Relaxed structures: Cr2Hf2C3

One point defect at a time was put into Cr2Hf2C3: C vacancy (next to 3 Cr); Hf vacancy (3-fold site). The perfect cell has 28 atoms. Its lattice was held, and the atoms relaxed.

A neutral C vacancy (next to 3 Cr) in Cr2Hf2C3 (R3m), 28-atom cell, spin-polarized, relaxed in PBEsol:
{"group": "R3m", "cell": {"a": 6.297, "c": 27.493}, "sites": [["C", "3a", 0, 0, 0.2567], ["C", "3a", 0, 0, 0.4894], ["C", "9b", 0.0028, 0.5014, 0.487], ["C", "9b", 0.0043, 0.5021, 0.7367], ["C", "9b", 0.1672, 0.3344, 0.5896], ["Cr", "3a", 0, 0, 0.121], ["Cr", "3a", 0, 0, 0.3864], ["Cr", "9b", 0.0063, 0.5031, 0.1223], ["Cr", "9b", 0.0229, 0.5114, 0.388], ["Hf", "3a", 0, 0, 0.6347], ["Hf", "3a", 0, 0, 0.8729], ["Hf", "9b", 0.0022, 0.5011, 0.8731], ["Hf", "9b", 0.1669, 0.3338, 0.9699]]}

A neutral Hf vacancy (3-fold site) in Cr2Hf2C3 (R3m), 28-atom cell, spin-polarized, relaxed in PBEsol (doubtful):
{"group": "R3m", "cell": {"a": 6.297, "c": 27.493}, "sites": [["C", "3a", 0, 0, 0.2551], ["C", "3a", 0, 0, 0.4902], ["C", "3a", 0, 0, 0.7409], ["C", "9b", 0.1668, 0.3336, 0.0741], ["C", "9b", 0.1668, 0.3337, 0.8231], ["C", "9b", 0.1698, 0.3395, 0.5902], ["Cr", "3a", 0, 0, 0.1205], ["Cr", "3a", 0, 0, 0.3863], ["Cr", "9b", 0.0005, 0.5003, 0.3853], ["Cr", "9b", 0.0013, 0.5006, 0.121], ["Hf", "3a", 0, 0, 0.8715], ["Hf", "9b", 0.1668, 0.3335, 0.9664], ["Hf", "9b", 0.1684, 0.3369, 0.2065]]}
